Relaxed structures: Au4Al3

In Au4Al3, a fraction x of the Au atoms was replaced by Ag. Every composition used one cell of 14 atoms with 8 of these sites, and the atoms and the lattice relaxed.

Au4Al3 (Fmmm), relaxed in PBEsol (VASP):
{"group": "Fmmm", "cell": {"a": 4.879, "b": 4.882, "c": 19.05}, "sites": [["Al", "4a", 0, 0, 0], ["Al", "8i", 0, 0, 0.2921], ["Au", "8i", 0, 0, 0.1558], ["Au", "8i", 0, 0, 0.429]]}

Au4Al3 (Fmmm), relaxed in r2SCAN (VASP):
{"group": "Fmmm", "cell": {"a": 4.908, "b": 4.911, "c": 19.11}, "sites": [["Al", "4a", 0, 0, 0], ["Al", "8i", 0, 0, 0.2923], ["Au", "8i", 0, 0, 0.1571], ["Au", "8i", 0, 0, 0.4291]]}

Ag5Au3Al6 (Amm2), unstable to distortion according to a learned potential, relaxed in r2SCAN (VASP):
{"group": "Amm2", "cell": {"a": 4.841, "b": 4.84, "c": 19.561}, "sites": [["Ag", "2a", 0, 0, 0.1514], ["Ag", "2a", 0, 0, 0.4279], ["Ag", "2b", 0.5, 0, 0.3511], ["Ag", "2b", 0.5, 0, 0.6517], ["Ag", "2b", 0.5, 0, 0.9279], ["Al", "2a", 0, 0, 0.0027], ["Al", "2a", 0, 0, 0.2894], ["Al", "2a", 0, 0, 0.7096], ["Al", "2b", 0.5, 0, 0.2109], ["Al", "2b", 0.5, 0, 0.5048], ["Al", "2b", 0.5, 0, 0.7894], ["Au", "2a", 0, 0, 0.5692], ["Au", "2a", 0, 0, 0.8448], ["Au", "2b", 0.5, 0, 0.0693]]}

Ag7AuAl6 (Amm2), unstable to distortion according to a learned potential, relaxed in r2SCAN (VASP):
{"group": "Amm2", "cell": {"a": 4.782, "b": 4.783, "c": 19.981}, "sites": [["Ag", "2a", 0, 0, 0.1506], ["Ag", "2a", 0, 0, 0.4269], ["Ag", "2a", 0, 0, 0.8497], ["Ag", "2b", 0.5, 0, 0.0715], ["Ag", "2b", 0.5, 0, 0.3499], ["Ag", "2b", 0.5, 0, 0.6506], ["Ag", "2b", 0.5, 0, 0.9308], ["Al", "2a", 0, 0, 0.0019], ["Al", "2a", 0, 0, 0.288], ["Al", "2a", 0, 0, 0.7098], ["Al", "2b", 0.5, 0, 0.2125], ["Al", "2b", 0.5, 0, 0.5018], ["Al", "2b", 0.5, 0, 0.7885], ["Au", "2a", 0, 0, 0.5674]]}

Ag4Al3 (Fmmm), relaxed in PBEsol (VASP):
{"group": "Fmmm", "cell": {"a": 4.769, "b": 4.781, "c": 19.778}, "sites": [["Ag", "8i", 0, 0, 0.1498], ["Ag", "8i", 0, 0, 0.4293], ["Al", "4a", 0, 0, 0], ["Al", "8i", 0, 0, 0.2893]]}
